Relaxed structures from a DFT study of Ti on C's site in SiC (F-43m)

They can include metastable forms and reference structures, such as a clean host or a free molecule. Learned potentials proposed many of the starting structures, and made any amorphous part.

A periodic cell (C71Si72Ti, charge +2), relaxed in r2SCAN:
144
Lattice="-8.7134 -6.535 6.535 -8.7134 -6.535 -6.535 8.7134 -6.535 6.535" pbc="T T T"
C -9.766 -7.588 -5.415
Si -6.493 -6.865 -4.311
C -5.451 -5.462 -3.269
C -7.651 -7.719 -3.197
Si -10.892 -8.716 -2.181
Si -4.345 -6.568 -2.163
Si -8.728 -6.549 -2.164
Si -6.532 -8.768 -2.132
C -11.979 -9.808 -1.093
C -7.63 -9.831 -1.064
C -3.283 -9.8 -1.1
C -9.809 -7.632 -1.083
C -5.454 -7.631 -1.084
C -3.274 -5.441 -1.097
Si -8.721 -13.067 0.004
Si -4.359 -13.07 0.002
Si -10.879 -10.888 -0.006
Si -6.538 -10.905 0.013
Si -2.211 -10.884 -0.016
Si -8.714 -8.721 0.006
Si -4.364 -8.717 0.005
Si -6.535 -6.546 0.016
Si -2.184 -6.533 -0.003
Si -4.344 -4.353 0.012
Si -2.151 -2.155 0.008
Si 0.092 -12.98 0.091
C -11.968 -11.991 1.081
C -7.63 -11.981 1.092
C -3.27 -11.981 1.091
C -9.806 -9.801 1.097
C -5.447 -9.809 1.089
C -1.186 -9.733 1.064
C -7.625 -7.632 1.092
C -3.294 -7.603 1.081
C 1.075 -7.609 1.079
C -5.452 -5.435 1.087
C -1.089 -5.444 1.076
C -3.251 -3.254 1.086
C 1.089 -3.272 1.093
Ti 1.916 -11.15 1.921
Si -10.879 -13.078 2.184
Si -6.537 -13.06 2.168
Si -2.21 -13.088 2.188
Si -12.959 -10.89 2.181
Si -8.712 -10.886 2.186
Si -4.363 -10.892 2.18
Si -0.333 -10.85 2.221
Si -10.875 -8.7 2.184
Si -6.535 -8.723 2.175
Si -2.234 -8.67 2.185
Si 2.176 -8.601 2.181
Si -8.708 -6.54 2.179
Si -4.368 -6.526 2.171
Si -0.015 -6.521 2.179
Si -2.172 -4.359 2.166
Si 2.173 -4.363 2.185
Si -0.017 -2.21 2.189
C -7.631 -14.137 3.242
C -3.251 -5.449 3.24
C -11.979 -14.165 3.264
C -3.283 -14.172 3.271
C -9.805 -11.976 3.271
C -5.447 -11.984 3.263
C -1.186 -12.007 3.339
C -11.966 -9.789 3.283
C -7.623 -9.794 3.278
C -3.279 -9.799 3.273
C 1.07 -9.805 3.266
C -9.79 -7.616 3.283
C -5.446 -7.633 3.254
C -1.1 -7.62 3.263
C 3.277 -7.61 3.284
C 1.081 -5.448 3.271
C -1.1 -3.282 3.271
C 3.268 -3.282 3.274
Si -6.533 -15.204 4.303
Si -6.535 -10.897 4.349
Si -6.529 -6.552 4.325
Si -4.316 -4.349 4.305
Si -10.893 -15.253 4.356
Si -8.713 -13.065 4.351
Si -4.363 -13.068 4.355
Si -10.875 -10.888 4.371
Si -2.234 -10.887 4.403
Si -8.701 -8.694 4.379
Si -4.367 -8.716 4.356
Si -0.039 -8.7 4.372
Si 4.37 -8.701 4.371
Si -2.183 -6.53 4.355
Si 2.168 -6.524 4.37
Si -0.006 -4.363 4.364
Si 4.354 -4.369 4.359
Si 2.176 -10.891 4.471
C -7.652 -16.269 5.351
C -9.809 -14.155 5.439
C -5.455 -14.157 5.441
C -7.624 -11.979 5.44
C -5.446 -9.818 5.438
C -3.268 -7.63 5.442
C 1.08 -7.63 5.442
C -5.379 -5.47 5.351
C -1.095 -5.449 5.447
C -9.766 -18.486 5.483
C -3.294 -11.991 5.47
C 1.076 -11.992 5.462
C -9.79 -9.79 5.456
C -1.099 -9.809 5.452
C 3.278 -9.787 5.461
C -7.595 -7.589 5.483
C 5.46 -7.616 5.456
C 3.265 -5.451 5.451
Si -6.495 -17.385 6.205
Si -8.728 -15.235 6.523
Si -4.345 -15.234 6.503
Si -6.536 -13.056 6.525
Si -2.184 -13.075 6.539
Si -8.707 -10.893 6.533
Si -4.369 -10.9 6.545
Si -6.528 -8.746 6.521
Si -2.183 -8.716 6.541
Si 2.168 -8.703 6.548
Si -4.346 -6.547 6.524
Si -0.016 -10.894 6.551
C -5.451 -16.341 7.611
C -3.275 -14.168 7.631
C -5.452 -11.985 7.636
C -1.089 -11.996 7.628
C -3.251 -9.832 7.622
C 1.081 -9.801 7.623
C -5.378 -7.72 7.601
C -1.094 -7.625 7.622
C 3.265 -7.621 7.621
Si -4.344 -13.059 8.72
Si -2.172 -10.906 8.712
Si 2.172 -10.887 8.708
Si -4.316 -8.768 8.723
Si -0.006 -8.709 8.708
Si 4.354 -8.713 8.703
C -3.251 -11.985 9.819
C 1.089 -11.98 9.799
C -1.101 -9.8 9.789
C 3.268 -9.798 9.79
Si -2.151 -13.064 10.916
Si -0.018 -10.884 10.86

A periodic cell (C71Si72Ti, charge +4, atomic moments summing to 1.4 μB), relaxed in r2SCAN:
144
Lattice="-8.7134 -6.535 6.535 -8.7134 -6.535 -6.535 8.7134 -6.535 6.535" pbc="T T T"
C -9.784 -7.603 -5.42
Si -6.429 -6.887 -4.247
C -5.452 -5.463 -3.272
C -7.657 -7.695 -3.214
Si -10.889 -8.712 -2.184
Si -8.728 -6.547 -2.15
Si -6.527 -8.77 -2.127
Si -4.321 -6.58 -2.138
C -5.449 -11.983 -1.083
C -11.978 -9.808 -1.092
C -7.633 -9.823 -1.07
C -3.281 -9.8 -1.097
C -9.809 -7.63 -1.083
C -5.455 -7.628 -1.083
C -3.272 -5.438 -1.093
Si -8.718 -13.063 0.007
Si -10.868 -10.886 -0.01
Si -6.538 -10.902 0.013
Si -2.221 -10.893 -0.017
Si -8.714 -8.719 0.008
Si -4.363 -8.722 0.009
Si -0.015 -8.687 -0.011
Si -6.534 -6.55 0.027
Si -2.181 -6.533 0.002
Si -4.345 -4.357 0.02
Si -2.171 -2.173 -0.003
Si -0.004 -0.003 -0.003
C -5.449 -14.156 1.089
C -11.958 -11.995 1.077
C -7.629 -11.981 1.092
C -3.273 -11.982 1.091
C -9.804 -9.802 1.095
C -5.449 -9.807 1.09
C -1.164 -9.751 1.059
C -7.627 -7.632 1.094
C -3.287 -7.609 1.081
C 1.071 -7.599 1.077
C -5.45 -5.439 1.09
C -1.094 -5.442 1.08
C -3.258 -3.258 1.09
C 1.088 -3.273 1.092
Ti 1.97 -11.099 1.974
Si -10.868 -13.082 2.186
Si -6.538 -13.06 2.171
Si -2.22 -13.089 2.179
Si -12.917 -10.893 2.178
Si -8.711 -10.889 2.184
Si -4.368 -10.893 2.18
Si -10.87 -8.701 2.179
Si -6.537 -8.723 2.177
Si -2.237 -8.668 2.194
Si 2.174 -8.56 2.177
Si -8.711 -6.54 2.177
Si -4.368 -6.53 2.175
Si -0.018 -6.51 2.182
Si -2.175 -4.357 2.169
Si 2.174 -4.364 2.183
Si -0.019 -2.216 2.179
Si -0.353 -10.792 2.28
C -7.634 -14.142 3.25
C -3.256 -5.452 3.248
C -11.978 -14.163 3.265
C -3.281 -14.169 3.272
C -9.804 -11.978 3.27
C -5.449 -11.983 3.265
C -1.164 -12.013 3.321
C -11.963 -9.788 3.284
C -7.623 -9.798 3.275
C -3.278 -9.801 3.272
C 1.069 -9.809 3.262
C -9.795 -7.618 3.279
C -5.446 -7.632 3.258
C -1.097 -7.62 3.263
C 3.278 -7.608 3.284
C 1.083 -5.446 3.27
C -1.099 -3.278 3.27
C 3.266 -3.277 3.273
Si -6.527 -15.2 4.301
Si -6.537 -10.895 4.35
Si -6.538 -6.554 4.318
Si -4.312 -4.341 4.302
Si -10.89 -15.256 4.36
Si -8.713 -13.063 4.354
Si -4.363 -13.064 4.35
Si -10.87 -10.893 4.371
Si -2.237 -10.879 4.406
Si -8.711 -8.711 4.361
Si -4.369 -8.713 4.359
Si -0.048 -8.677 4.395
Si 4.367 -8.703 4.368
Si -2.182 -6.527 4.36
Si 2.168 -6.516 4.372
Si -0.005 -4.361 4.361
Si 4.353 -4.368 4.362
Si 2.174 -10.894 4.512
C -7.659 -16.286 5.375
C -9.809 -14.154 5.442
C -5.455 -14.156 5.443
C -7.626 -11.977 5.441
C -5.447 -9.813 5.44
C -3.266 -7.628 5.443
C 1.087 -7.627 5.444
C -5.396 -5.477 5.375
C -1.09 -5.449 5.445
C -9.784 -18.492 5.467
C -3.288 -11.991 5.464
C 1.073 -11.995 5.472
C -9.794 -9.794 5.454
C -1.096 -9.809 5.452
C 3.279 -9.788 5.464
C -7.6 -7.604 5.468
C 5.452 -7.62 5.452
Si -6.435 -17.323 6.184
Si -4.322 -15.211 6.492
Si -2.18 -13.071 6.539
Si -6.535 -13.046 6.522
Si -8.711 -10.894 6.532
Si -4.368 -10.896 6.542
Si -6.538 -8.753 6.519
Si -2.182 -8.711 6.545
Si -4.332 -6.546 6.524
Si 4.349 -6.536 6.536
Si -0.018 -10.891 6.561
Si 2.168 -8.7 6.555
C -5.453 -16.344 7.609
C -3.273 -14.165 7.634
C -5.449 -11.983 7.632
C -1.094 -11.991 7.63
C -3.256 -9.823 7.62
C 1.083 -9.801 7.625
C -5.395 -7.695 7.595
C -1.089 -7.626 7.623
Si -4.344 -13.052 8.716
Si -2.175 -10.903 8.715
Si 2.173 -10.889 8.708
Si -4.312 -8.77 8.731
Si -0.005 -8.711 8.711
Si 4.353 -8.711 8.704
C -3.259 -11.981 9.815
C 1.088 -11.981 9.799
C -1.1 -9.801 9.794
C 3.266 -9.8 9.795
Si -2.172 -13.074 10.899
Si -0.02 -10.893 10.854

A periodic cell (C71Si72Ti, charge +1, atomic moments summing to 0.4 μB), relaxed in r2SCAN:
144
Lattice="-8.7134 -6.535 6.535 -8.7134 -6.535 -6.535 8.7134 -6.535 6.535" pbc="T T T"
C -9.76 -7.589 -5.419
Si -6.449 -6.891 -4.274
C -5.454 -5.483 -3.26
C -7.655 -7.728 -3.192
Si -10.889 -8.717 -2.185
Si -8.727 -6.553 -2.164
Si -4.352 -6.568 -2.167
Si -6.53 -8.768 -2.131
C -11.973 -9.807 -1.098
C -7.629 -9.832 -1.063
C -3.28 -9.8 -1.099
C -9.809 -7.635 -1.081
C -5.453 -7.634 -1.079
C -3.272 -5.444 -1.097
Si -8.721 -13.069 0.003
Si -10.883 -10.888 -0.004
Si -6.536 -10.905 0.01
Si -2.202 -10.884 -0.018
Si -8.714 -8.722 0.007
Si -4.361 -8.717 0.005
Si -6.534 -6.546 0.014
Si -2.183 -6.531 -0.004
Si -4.343 -4.352 0.005
Si -2.147 -2.15 0.006
Si 0.133 -12.942 0.131
C -11.973 -11.99 1.084
C -7.629 -11.979 1.09
C -3.266 -11.983 1.089
C -9.805 -9.802 1.096
C -5.445 -9.811 1.088
C -1.191 -9.722 1.058
C -7.623 -7.633 1.094
C -3.296 -7.598 1.082
C 1.074 -7.612 1.083
C -5.451 -5.433 1.084
C -1.088 -5.443 1.075
C -3.252 -3.252 1.083
C 1.094 -3.274 1.09
Ti 1.88 -11.203 1.875
Si -10.883 -13.078 2.184
Si -6.537 -13.059 2.165
Si -2.2 -13.089 2.186
Si -12.986 -10.889 2.178
Si -8.713 -10.885 2.186
Si -4.358 -10.895 2.178
Si -10.88 -8.705 2.183
Si -6.533 -8.725 2.176
Si -2.233 -8.667 2.183
Si 2.168 -8.638 2.175
Si -8.708 -6.541 2.18
Si -4.368 -6.521 2.171
Si -0.015 -6.519 2.18
Si -2.171 -4.359 2.163
Si 2.176 -4.366 2.184
Si -0.015 -2.208 2.186
Si -0.341 -10.806 2.251
C -7.631 -14.131 3.238
C -3.249 -5.447 3.239
C -11.975 -14.167 3.266
C -3.281 -14.17 3.271
C -9.806 -11.974 3.268
C -5.446 -11.983 3.261
C -1.184 -12.011 3.341
C -11.974 -9.794 3.28
C -7.622 -9.794 3.279
C -3.278 -9.799 3.272
C 1.054 -9.816 3.277
C -9.792 -7.619 3.281
C -5.445 -7.633 3.252
C -1.101 -7.616 3.263
C 3.269 -7.621 3.276
C 1.083 -5.448 3.272
C -1.097 -3.286 3.269
C 3.271 -3.285 3.274
Si -6.532 -15.199 4.3
Si -8.716 -13.063 4.35
Si -6.533 -10.898 4.35
Si -6.528 -6.552 4.33
Si -4.315 -4.348 4.304
Si -10.889 -15.253 4.355
Si -4.362 -13.068 4.355
Si -10.879 -10.889 4.37
Si -2.229 -10.889 4.401
Si 2.173 -10.891 4.447
Si -8.699 -8.69 4.382
Si -4.366 -8.715 4.356
Si -0.039 -8.71 4.366
Si 4.364 -8.706 4.365
Si -2.182 -6.529 4.355
Si 2.167 -6.529 4.366
Si -0.005 -4.366 4.365
Si 4.357 -4.37 4.36
C -7.655 -16.255 5.342
C -5.373 -5.473 5.349
C -9.809 -14.151 5.438
C -5.454 -14.153 5.439
C -7.623 -11.982 5.44
C -5.443 -9.82 5.438
C -3.264 -7.631 5.441
C 1.077 -7.629 5.44
C 3.267 -5.454 5.449
C -1.095 -5.449 5.449
C -9.761 -18.488 5.486
C -3.293 -11.991 5.47
C 1.078 -11.994 5.461
C -9.791 -9.79 5.454
C -1.1 -9.81 5.455
C 3.275 -9.791 5.454
C -7.595 -7.587 5.484
C 5.458 -7.618 5.451
Si -6.467 -17.343 6.188
Si -8.729 -15.236 6.522
Si -4.352 -15.246 6.5
Si -6.535 -13.06 6.529
Si -2.184 -13.078 6.539
Si -8.708 -10.893 6.53
Si -4.366 -10.902 6.547
Si -0.014 -10.895 6.548
Si -6.526 -8.74 6.517
Si -2.181 -8.717 6.542
Si 2.168 -8.703 6.54
Si -4.346 -6.548 6.523
Si 4.359 -6.536 6.535
C -5.451 -16.347 7.592
C -3.276 -14.171 7.626
C -5.45 -11.988 7.636
C -1.087 -11.998 7.627
C -3.245 -9.837 7.624
C 1.083 -9.8 7.621
C -5.365 -7.728 7.593
C -1.095 -7.624 7.623
C 3.265 -7.621 7.617
Si -4.346 -13.067 8.719
Si -2.169 -10.912 8.713
Si 2.175 -10.886 8.707
Si -4.311 -8.77 8.723
Si -0.005 -8.708 8.706
Si 4.356 -8.71 8.702
C -3.252 -11.99 9.818
C 1.091 -11.979 9.798
C -1.097 -9.802 9.787
C 3.27 -9.795 9.787
Si -2.147 -13.063 10.921
Si -0.016 -10.883 10.865

A periodic cell (C71Si72Ti, charge +3, atomic moments summing to 0.7 μB), relaxed in r2SCAN:
144
Lattice="-8.7134 -6.535 6.535 -8.7134 -6.535 -6.535 8.7134 -6.535 6.535" pbc="T T T"
C -9.774 -7.59 -5.417
Si -6.41 -6.883 -4.223
C -5.452 -5.462 -3.271
C -7.655 -7.694 -3.208
Si -10.89 -8.714 -2.181
Si -6.527 -8.768 -2.123
Si -4.323 -6.571 -2.141
C -5.448 -11.983 -1.083
C -11.976 -9.809 -1.093
C -7.632 -9.824 -1.067
C -3.28 -9.8 -1.097
C -9.81 -7.632 -1.078
C -5.451 -7.627 -1.082
C -3.266 -5.438 -1.089
Si -8.717 -13.065 0.006
Si -4.361 -13.07 0.004
Si 0.031 -13.021 0.031
Si -10.871 -10.886 -0.008
Si -6.536 -10.902 0.014
Si -2.214 -10.888 -0.013
Si -8.715 -8.719 0.011
Si -4.36 -8.72 0.01
Si -0.008 -8.707 -0.007
Si -6.534 -6.545 0.024
Si -2.176 -6.537 0.003
Si -4.341 -4.354 0.019
Si -2.16 -2.162 0.004
C -5.447 -14.156 1.088
C -11.96 -11.992 1.079
C -7.628 -11.98 1.093
C -3.272 -11.982 1.093
C -9.803 -9.802 1.098
C -5.447 -9.808 1.09
C -1.165 -9.757 1.071
C -7.625 -7.631 1.094
C -3.284 -7.61 1.083
C 1.076 -7.607 1.08
C -5.447 -5.438 1.09
C -1.086 -5.443 1.078
C -3.251 -3.255 1.09
C 1.09 -3.269 1.095
Ti 1.938 -11.104 1.938
Si -8.716 -15.244 2.176
Si -10.87 -13.078 2.186
Si -6.536 -13.061 2.172
Si -2.219 -13.089 2.19
Si -12.936 -10.887 2.176
Si -8.71 -10.888 2.187
Si -4.365 -10.892 2.182
Si -10.873 -8.701 2.183
Si -6.534 -8.722 2.177
Si -2.226 -8.678 2.191
Si 2.18 -8.577 2.183
Si -8.71 -6.539 2.179
Si -4.361 -6.53 2.174
Si -0.014 -6.517 2.181
Si -2.167 -4.358 2.166
Si 2.173 -4.363 2.185
Si -0.016 -2.208 2.181
Si -0.333 -10.866 2.253
C -7.629 -14.142 3.249
C -3.245 -5.45 3.24
C -11.976 -14.162 3.268
C -3.284 -14.172 3.275
C -9.801 -11.978 3.274
C -5.447 -11.982 3.266
C -1.192 -12.015 3.349
C -11.962 -9.791 3.288
C -7.622 -9.794 3.278
C -3.278 -9.801 3.276
C 1.073 -9.808 3.272
C -9.793 -7.616 3.281
C -5.443 -7.634 3.255
C -1.095 -7.622 3.263
C 3.281 -7.608 3.289
C 1.083 -5.446 3.272
C -1.095 -3.275 3.27
C 3.267 -3.275 3.275
Si -6.529 -15.211 4.309
Si -6.527 -6.553 4.319
Si -4.309 -4.348 4.299
Si -10.887 -15.255 4.361
Si -8.709 -13.068 4.356
Si -4.365 -13.066 4.357
Si -0.021 -13.078 4.387
Si -10.868 -10.889 4.373
Si -6.534 -10.894 4.351
Si -2.24 -10.886 4.41
Si -8.706 -8.7 4.369
Si -4.366 -8.714 4.358
Si -0.042 -8.692 4.382
Si 4.37 -8.703 4.373
Si -2.179 -6.529 4.355
Si 2.168 -6.52 4.373
Si -0.005 -4.361 4.362
Si 4.354 -4.367 4.362
Si 2.172 -10.888 4.492
C -5.37 -5.476 5.346
C -7.646 -16.289 5.368
C -9.802 -14.16 5.445
C -5.455 -14.158 5.443
C -7.623 -11.978 5.442
C -5.448 -9.81 5.443
C -3.263 -7.63 5.442
C 1.084 -7.63 5.444
C -1.09 -5.449 5.445
C -9.781 -18.487 5.469
C -3.297 -11.99 5.474
C 1.075 -11.993 5.47
C -9.789 -9.79 5.457
C -1.098 -9.81 5.454
C 3.282 -9.791 5.465
C -7.598 -7.592 5.475
C 5.457 -7.616 5.455
Si -6.467 -17.397 6.206
Si -4.335 -15.227 6.497
Si -6.534 -13.053 6.525
Si -2.186 -13.073 6.543
Si -8.706 -10.893 6.533
Si -4.373 -10.897 6.547
Si -6.537 -8.744 6.522
Si -2.18 -8.712 6.542
Si -4.333 -6.541 6.518
Si -0.017 -10.891 6.558
Si 2.17 -8.702 6.553
C -5.443 -16.343 7.612
C -3.275 -14.168 7.634
C -5.453 -11.984 7.637
C -1.093 -11.992 7.631
C -3.256 -9.823 7.621
C 1.083 -9.802 7.625
C -5.394 -7.69 7.599
C -1.09 -7.625 7.624
Si -4.344 -13.056 8.718
Si -2.174 -10.902 8.715
Si 2.175 -10.889 8.71
Si -4.311 -8.766 8.73
Si 4.354 -8.713 8.706
C -3.257 -11.981 9.816
C 1.09 -11.981 9.799
C -1.099 -9.799 9.792
C 3.27 -9.801 9.792
Si -2.164 -13.068 10.905
Si -0.015 -10.887 10.857

A periodic cell (C35Si36Ti, charge +4, net moment 2 μB), relaxed in HSE06:
72
Lattice="0 -4.3567 8.7134 8.7134 0 4.3567 -4.3567 8.7134 0" pbc="T T T"
C -1.166 3.317 1.053
Ti 1.964 1.965 1.964
Si -2.236 4.395 2.187
Si 0.036 6.5 2.186
Si 2.288 -0.358 2.293
Si -0.359 2.282 2.277
C 3.249 1.067 3.246
C 1.077 3.251 3.238
C 1.051 -1.163 3.315
C -1.169 1.056 3.31
C -1.092 5.44 3.261
C 3.28 5.461 3.277
C 1.097 7.622 3.26
Si 6.51 2.17 4.343
Si -0.019 -0.011 4.367
Si 4.382 -0.037 4.374
Si -0.032 4.373 4.377
Si 4.354 4.357 4.357
Si -2.18 6.484 4.4
Si 2.191 6.552 4.357
Si 2.174 2.182 4.49
C 3.262 -1.097 5.438
C 1.063 1.089 5.442
C 5.43 1.089 5.436
C -1.092 3.252 5.437
C 1.117 5.434 5.411
C 5.42 5.457 5.436
C 3.277 3.274 5.454
C -3.278 5.421 5.457
C 3.281 7.651 5.464
Si -0.025 -2.187 6.498
Si 2.186 0.031 6.498
Si 6.5 -0.015 6.528
Si -0.016 2.18 6.546
Si 4.361 2.178 6.543
Si -2.185 4.33 6.514
Si 2.174 4.357 6.54
Si 0.04 6.532 6.487
Si 4.325 6.508 6.532
C 1.051 -1.05 7.547
C 5.433 -1.104 7.62
C -1.098 1.078 7.611
C 3.259 1.087 7.617
C -3.25 3.285 7.649
C 1.088 3.261 7.613
C 5.437 3.267 7.625
C -1.038 5.405 7.553
C 3.256 5.433 7.618
Si 2.279 -2.082 8.355
Si 6.545 -2.184 8.692
Si -0.012 0.011 8.696
Si 4.374 0.022 8.676
Si -2.187 2.144 8.696
Si 2.186 2.194 8.698
Si 0.026 4.342 8.705
Si 4.343 4.351 8.711
Si 6.479 2.184 8.75
C 5.477 -3.29 9.789
C 3.249 -1.118 9.782
C 7.607 -1.095 9.789
C 1.091 1.089 9.774
C 5.413 1.077 9.827
C -1.044 3.196 9.768
C 3.27 3.262 9.804
Si 4.499 -2.192 10.876
Si 6.537 -0.002 10.88
Si 2.188 0.137 10.881
Si 4.356 2.197 10.896
Si 2.206 4.342 10.896
C 7.641 -3.25 12
C 5.444 -1.082 11.979
Si 8.711 -4.355 13.068

A periodic cell (C35Si36Ti, charge +3, net moment 1 μB), relaxed in HSE06:
72
Lattice="0 -4.3567 8.7134 8.7134 0 4.3567 -4.3567 8.7134 0" pbc="T T T"
Si 0.024 0.047 0.025
C -1.181 3.311 1.057
Ti 1.915 1.949 1.926
Si -0.344 2.201 2.231
Si -2.236 4.382 2.178
Si 0.035 6.489 2.18
Si 2.303 -0.364 2.3
C 3.243 1.061 3.237
C 1.069 3.249 3.238
C 1.046 -1.166 3.308
C -1.203 1.049 3.327
C -1.099 5.436 3.256
C 3.276 5.462 3.274
C 1.093 7.618 3.255
Si 6.503 2.171 4.338
Si -0.032 -0.011 4.359
Si 4.372 -0.037 4.364
Si -0.032 4.355 4.356
Si 4.349 4.353 4.352
Si -2.185 6.479 4.394
Si 2.193 6.553 4.352
Si 2.164 2.182 4.462
C 3.259 -1.102 5.429
C 1.061 1.084 5.431
C 5.425 1.082 5.43
C -1.098 3.242 5.429
C 3.272 3.264 5.445
C 1.116 5.43 5.395
C 5.414 5.453 5.434
C -3.284 5.415 5.452
C 3.282 7.658 5.458
Si -0.029 -2.187 6.497
Si 2.177 0.017 6.496
Si 6.491 -0.022 6.531
Si -0.02 2.17 6.536
Si 4.354 2.171 6.536
Si -2.181 4.322 6.507
Si 2.168 4.351 6.526
Si 0.036 6.519 6.475
Si 4.319 6.509 6.525
C 1.055 -1.059 7.537
C -1.02 5.396 7.52
C 5.424 -1.113 7.613
C -1.103 1.068 7.607
C 3.254 1.081 7.609
C 1.086 3.252 7.605
C 5.428 3.263 7.621
C 3.248 5.429 7.611
C -3.256 3.289 7.651
Si 2.246 -2.157 8.373
Si 6.534 -2.189 8.686
Si -0.017 -0.012 8.692
Si 4.353 0.003 8.675
Si -2.192 2.141 8.691
Si 2.182 2.183 8.693
Si 6.468 2.171 8.745
Si 0.02 4.338 8.69
Si 4.337 4.346 8.705
C 5.466 -3.294 9.784
C 3.247 -1.125 9.772
C 7.598 -1.101 9.783
C 1.089 1.075 9.77
C 5.396 1.074 9.827
C -1.043 3.187 9.762
C 3.262 3.259 9.801
Si 4.468 -2.192 10.864
Si 6.523 -0.007 10.874
Si 2.187 0.116 10.88
Si 4.351 2.197 10.9
Si 2.201 4.342 10.894
C 7.635 -3.252 11.995
C 5.431 -1.091 11.972

A periodic cell (C35Si36Ti, charge +2), relaxed in HSE06:
72
Lattice="0 -4.3567 8.7134 8.7134 0 4.3567 -4.3567 8.7134 0" pbc="T T T"
Si 0.081 0.088 0.084
C -1.197 3.328 1.051
Ti 1.906 1.902 1.907
Si 2.22 -0.339 2.222
Si -0.341 2.211 2.202
Si -2.237 4.39 2.179
Si 0.036 6.488 2.179
C 3.248 1.059 3.242
C 1.072 3.25 3.23
C 1.051 -1.194 3.328
C -1.198 1.057 3.319
C -1.095 5.431 3.26
C 3.275 5.46 3.274
C 1.099 7.614 3.258
Si -0.025 -0.016 4.347
Si 4.358 -0.037 4.347
Si 6.503 2.173 4.336
Si -0.024 4.348 4.35
Si 2.172 2.179 4.439
Si 4.348 4.357 4.352
Si -2.186 6.478 4.393
Si 2.202 6.558 4.357
C 3.261 -1.104 5.431
C 1.065 1.091 5.419
C 5.423 1.079 5.426
C -1.097 3.244 5.429
C 3.27 3.266 5.443
C 1.118 5.432 5.398
C 5.41 5.458 5.438
C -3.28 5.408 5.461
C 3.288 7.662 5.463
Si -0.029 -2.185 6.497
Si 2.177 0.024 6.485
Si 6.494 -0.02 6.53
Si -0.017 2.168 6.53
Si 4.355 2.17 6.532
Si -2.179 4.32 6.518
Si 2.166 4.349 6.527
Si 0.031 6.519 6.48
Si 4.316 6.512 6.537
C 1.052 -1.039 7.515
C -1.025 5.403 7.53
C 5.424 -1.112 7.613
C -1.102 1.068 7.6
C 3.255 1.082 7.607
C 1.084 3.25 7.607
C 5.427 3.264 7.621
C 3.244 5.423 7.617
C -3.252 3.292 7.663
Si 2.21 -2.15 8.375
Si 6.528 -2.192 8.69
Si -0.016 -0.007 8.689
Si 4.347 -0.003 8.682
Si -2.183 2.142 8.693
Si 2.181 2.179 8.699
Si 6.474 2.172 8.742
Si 0.011 4.332 8.702
Si 4.339 4.345 8.711
C 5.467 -3.296 9.793
C 3.248 -1.125 9.773
C 7.595 -1.101 9.779
C 1.097 1.067 9.774
C 5.396 1.078 9.826
C -1.028 3.162 9.771
C 3.264 3.258 9.806
Si 4.453 -2.198 10.872
Si 6.522 -0.007 10.871
Si 2.19 0.092 10.879
Si 4.356 2.202 10.912
Si 2.209 4.345 10.908
C 7.649 -3.25 12.009
C 5.429 -1.088 11.969

A periodic cell (C35Si36Ti, charge +1, net moment 1 μB), relaxed in HSE06:
72
Lattice="0 -4.3567 8.7134 8.7134 0 4.3567 -4.3567 8.7134 0" pbc="T T T"
Si 0.1 0.113 0.107
C -1.205 3.33 1.051
Ti 1.881 1.911 1.907
Si 2.218 -0.303 2.203
Si -0.353 2.203 2.202
Si -2.238 4.393 2.177
Si 0.035 6.483 2.179
C 1.066 3.255 3.233
C 1.061 -1.191 3.322
C -1.21 1.054 3.325
C 3.269 1.062 3.254
C -1.093 5.427 3.264
C 3.277 5.464 3.276
C 1.098 7.612 3.261
Si -0.02 -0.014 4.34
Si 4.353 -0.024 4.34
Si 6.497 2.174 4.333
Si -0.014 4.347 4.349
Si 4.346 4.354 4.349
Si 2.178 2.156 4.431
Si -2.183 6.481 4.389
Si 2.208 6.561 4.358
C 3.265 -1.105 5.428
C 1.063 1.082 5.423
C 5.424 1.078 5.43
C -1.095 3.242 5.426
C 3.263 3.266 5.44
C 1.122 5.439 5.398
C 5.405 5.457 5.437
C -3.28 5.407 5.459
C 3.291 7.669 5.464
Si -0.025 -2.185 6.5
Si 2.181 0.018 6.487
Si 6.491 -0.021 6.532
Si -0.017 2.165 6.528
Si 4.351 2.17 6.528
Si -2.176 4.319 6.515
Si 2.165 4.35 6.524
Si 0.031 6.519 6.477
Si 4.319 6.517 6.537
C 1.064 -1.048 7.522
C -1.023 5.4 7.512
C 5.42 -1.112 7.613
C -1.101 1.062 7.598
C 3.26 1.082 7.607
C 1.081 3.252 7.606
C 5.426 3.265 7.62
C 3.243 5.424 7.616
C -3.249 3.297 7.67
Si 2.218 -2.175 8.399
Si 6.523 -2.193 8.692
Si -0.011 -0.013 8.69
Si 4.345 -0.007 8.696
Si -2.18 2.138 8.696
Si 2.181 2.179 8.695
Si 6.472 2.172 8.745
Si -0.004 4.334 8.707
Si 4.339 4.348 8.71
C 5.465 -3.304 9.79
C 3.266 -1.114 9.774
C 7.597 -1.102 9.776
C 1.097 1.069 9.768
C 5.396 1.086 9.83
C -1.03 3.149 9.775
C 3.265 3.259 9.807
Si 4.432 -2.213 10.863
Si 6.518 -0.011 10.87
Si 2.198 0.094 10.865
Si 4.357 2.207 10.919
Si 2.206 4.346 10.91
C 7.65 -3.25 12.011
C 5.423 -1.092 11.963
